Crystal record: CaTl2Br4 (C2/m)

This crystal was derived from CaTl2I4 (C2/m) by replacing I by Br.

We optimised the atoms and lattice with plane-wave PBEsol in our DFT code, keeping the symmetry. We then ran the hybrid HSE06 (VASP) on the result. For comparison we relaxed it with the machine-learned potential SevenNet-l3i5.

Computing times, on virtual CPUs of a shared AMD EPYC server
Method | k-points | One run
PBEsol (our DFT code) | 6×6×3 | 37 s on 1 CPU
r2SCAN (our DFT code) | 6×6×3 | 26 s on 1 CPU
TASK (VASP) | 6×6×3 | not given
DD-PBE0 (VASP) | 3×3×2 | not given
HSE06 (VASP) | 3×3×2 | not given
HSE06+BSE (VASP) | 5×5×3 | not given
SevenNet-l3i5 | n/a | under 1 s on 1 CPU
One run is the wall time to compute the 7-atom cell from scratch, at fixed geometry with those k-points, plus any analysis of its bands, orbitals and charges, which differs between methods. One run of DD-PBE0 (VASP) leaves out the run for its permittivity. The time of a method with +BSE in its name includes its semilocal bands and screening, but not the run whose gap it borrows.

Spin-orbit coupling is left out of the properties listed below, though the crystal holds Tl. The formation energy's elemental references include the Br2 molecule.

The crystal is monoclinic (C2/m). Its primitive cell in POSCAR format:
CaTl2Br4
1.0
-4.2082 0 0
2.1041 3.383 -6.1018
0 -9.0326 -0.0508
Ca Br Tl
1 4 2
Direct
0 0 0
0.9512 0.9025 0.6568
0.0488 0.0975 0.3432
0.657 0.314 0.0648
0.343 0.686 0.9352
0.6369 0.2737 0.6856
0.3631 0.7263 0.3144

Ca has 6 Br at 2.84 to 2.89 Å.

Property | Method and value
Band gap (eV) | PBEsol gives 3.06, HSE06 gives 4.03
Formation energy (eV/atom) | PBEsol gives −1.450, SevenNet-l3i5 gives −1.462
Volume per atom (Å³) | PBEsol gives 33.24, SevenNet-l3i5 gives 35.99
Mean static permittivity | PBEsol gives 12.8
Bulk modulus (GPa) | PBEsol gives 13, SevenNet-l3i5 gives 14
Harmonic-mean electron mass (m_e) | PBEsol gives 0.506

In PBEsol the gap is indirect; the valence edge is mainly Br p and Tl s; the conduction edge is mainly Tl p. TASK in the program VASP disagrees on the harmonic-mean electron mass, giving 0.719 m_e. Excitons were added by the Bethe-Salpeter equation (HSE06+BSE, in VASP), on r2SCAN bands moved rigidly to the gap of HSE06. The equation's k-mesh and limited bands can put its refractive index 5% off, or 10% near the absorption edge. HSE06's gap is often 1 to 3 eV too narrow in a wide-gap crystal, and about 1 eV in a thin film, which puts the excitons too low by as much, and an index up to 15% too high. In HSE06+BSE, the mean refractive index at 589 nm is 2.31.

At 0 K, PBEsol finds no imaginary vibration at the zone centre.